Orthorhombic CsNO2 from first principles

The starting structure is a calculated one from the Alexandria database (agm002164740).

Method
The geometry is from r2SCAN (VASP, 520 eV cutoff) under symmetry constraints. Single-point runs followed with RPA@r2SCAN (VASP). Values from the hybrid HSE06 (VASP) and PBEsol (Quantum ESPRESSO) follow a separate relaxation.

Computing times, on virtual CPUs of a shared Intel Xeon server
Method | k-points | One run
r2SCAN (VASP) | 6×6×7 | not given
r2SCAN (GPAW) | 6×6×7 | 1.9 min on 2 CPUs
PBEsol (Quantum ESPRESSO) | 6×6×7 | not given
LAK (VASP) | 6×6×7 | not given
HSE06 (VASP) | 5×5×6 | not given
HSEsol (VASP) | 4×4×5 | not given
RPA@r2SCAN (VASP) | n/a | not given
One run is the wall time to compute the 4-atom cell from scratch, at fixed geometry with those k-points, plus any analysis of its bands, orbitals and charges, which differs between methods. Semilocal runs correct the energies, forces and stresses of HSE06 (VASP) and HSEsol (VASP) for a coarse k-mesh, and a single run's time leaves them out. The RPA's time for a cell covers about twenty starts of its program, on the primitive cell and several k-meshes, which count as one run.

The RPA's numerical error is about 5 meV per atom in a crystal with a clear gap and 15 in one without, or at times three times that, so it doesn't resolve smaller differences.

Structure
The crystal is orthorhombic, Amm2 (No. 38), with a = 3.856 Å, b = 7.053 Å, c = 6.009 Å. Its sites are N 2b (1/2, 0, 0.529); O 4e (1/2, 0.151, 0.416); Cs 2a (0, 0, 0.011).

Stability
At 0 K, PBEsol finds no imaginary vibration at the zone centre.

Properties
Property | Method and value
Band gap (eV) | r2SCAN gives 2.72, HSE06 gives 4.36, PBEsol gives 2.26
Formation energy (eV/atom) | r2SCAN gives −0.998, HSE06 gives −0.913, PBEsol gives −1.018, RPA@r2SCAN gives −0.978
Volume per atom (Å³) | r2SCAN gives 20.43, HSE06 gives 21.32, PBEsol gives 19.94
Bulk modulus (GPa) | PBEsol gives 17
Harmonic-mean electron mass (m_e) | PBEsol gives 2.457
Shear modulus (GPa) | PBEsol gives 7
Debye temperature from elasticity (K) | PBEsol gives 164
Highest TO phonon at Γ (cm⁻¹) | PBEsol gives 1315

In r2SCAN the gap is indirect; the valence edge is mainly O p; the conduction edge is mainly N p and O p. The machine-learned potential MACE-MPA-0 has no result, as it relaxes the crystal to another structure.